Crystal record: MgCdZn2Se4 (Amm2)

MgCdZn2Se4 was derived from MgCdZn2O4 (Amm2; itself made from ZnO by substitution) by replacing O by Se.

VASP relaxed the cell in PBEsol, with PBE PAW potentials (Mg, Zn, Se, Cd), a 520 eV cutoff, Gaussian smearing of 0.02 eV. That geometry also served for the hybrid HSE06@PBE (GPAW) and PBE+D3(BJ) (GPAW). A copy was also relaxed with the machine-learned potential SevenNet-l3i5.

Computing times, on virtual CPUs of a shared server
Method | k-points | One run
PBEsol (VASP) | 6×4×4 | not given
PBE+D3(BJ) (GPAW) | 6×4×4 | 5.7 min on 4 CPUs
HSE06@PBE (GPAW) | 3×2×2 | 2.4 min on 4 CPUs
SevenNet-l3i5 | n/a | under 1 s on 1 CPU
One run is the wall time to compute the 8-atom cell from scratch, at fixed geometry with those k-points, plus any analysis of its bands, orbitals and charges, which differs between methods.

{"space_group": "Amm2 (No. 38)", "abc_angstrom": [4.131, 9.853, 10.243], "angles": [90, 90, 90], "sites": [["Se", "2b", 0.5, 0, 0.8204], ["Se", "2b", 0.5, 0, 0.1731], ["Se", "4d", 0, 0.3041, 0.0049], ["Mg", "2a", 0, 0, 0.6759], ["Zn", "4e", 0.5, 0.3287, 0.4975], ["Cd", "2a", 0, 0, 0.3257]]}

Mg has 4 Se at 2.54 to 2.61 Å; Zn has 4 Se at 2.45 to 2.48 Å; Cd has 4 Se at 2.59 to 2.66 Å.

At 0 K, SevenNet-l3i5 finds no imaginary vibration in a supercell of 16 atoms.

Property | Method and value
Band gap (eV) | PBEsol gives 1.19, HSE06@PBE gives 2.20, PBE+D3(BJ) gives 1.31
Formation energy (eV/atom) | PBEsol gives −0.722, SevenNet-l3i5 gives −0.773
Volume per atom (Å³) | PBEsol gives 26.06, SevenNet-l3i5 gives 27.33
Bulk modulus (GPa) | SevenNet-l3i5 gives 45
Harmonic-mean electron mass (m_e) | PBEsol gives 0.117
Harmonic-mean hole mass (m_e) | PBEsol gives 0.32

In PBEsol the gap is direct; the valence edge is mainly Se p; the conduction edge is mainly Se s and Zn s.